Cubic TlPbBr3 from first principles

This crystal was built from CsPbI3 (Pm-3m) by replacing I by Br, then replacing Cs by Tl.

How was it computed?
Quantum ESPRESSO relaxed the cell in PBEsol, with PseudoDojo 0.4.1 norm-conserving PBEsol pseudopotentials, cutoffs of 60 Ry for the orbitals and 240 Ry for the density, and Gaussian smearing of 0.02 eV. That geometry also served for G0W0@PBE (ABINIT). A copy was also relaxed with the machine-learned potential MACE-MPA-0.

Computing times, on virtual CPUs of a shared server
Method | k-points | One run
PBEsol (Quantum ESPRESSO) | 4×4×4 | 60 s on 1 CPU
MS2 (GPAW) | 4×4×4 | not given
G0W0@PBE (ABINIT) | 2×2×2 | not given
MACE-MPA-0 | n/a | under 1 s on 1 CPU
One run is the wall time to compute the 5-atom cell from scratch, at fixed geometry with those k-points, plus any analysis of its bands, orbitals and charges, which differs between methods.

A machine-learned potential finds that this structure, once disturbed, distorts and gains at least 98 meV per atom. The G0W0@PBE gap is rough, as its k-mesh is coarse. Spin-orbit coupling is left out of the properties listed below, though the crystal holds Pb and Tl. The formation energy's elemental references include the Br2 molecule.

Where are the atoms?
The crystal is cubic (Pm-3m). Its primitive cell in fractional coordinates:
a, b, c = 5.825, 5.825, 5.825 Å; α, β, γ = 90°, 90°, 90°
Br 0 0 0.5
Br 0 0.5 0
Br 0.5 0 0
Tl 0.5 0.5 0.5
Pb 0 0 0

Pb has 6 Br at 2.91 Å.

What does the calculation predict?
Property | PBEsol | G0W0@PBE | MACE-MPA-0
Band gap (eV) | 1.39 | 2.27 | n/a
Formation energy (eV/atom) | −0.855 | n/a | −0.982
Volume per atom (Å³) | 39.52 | n/a | 42.56
Bulk modulus (GPa) | 23 | n/a | 21
Harmonic-mean hole mass (m_e) | 0.12 | n/a | n/a

In PBEsol the valence edge is mainly Br p and Pb s.

What is known of its stability?
At 0 K, PBEsol finds it unstable, with imaginary vibration at the zone centre (down to 48i cm⁻¹).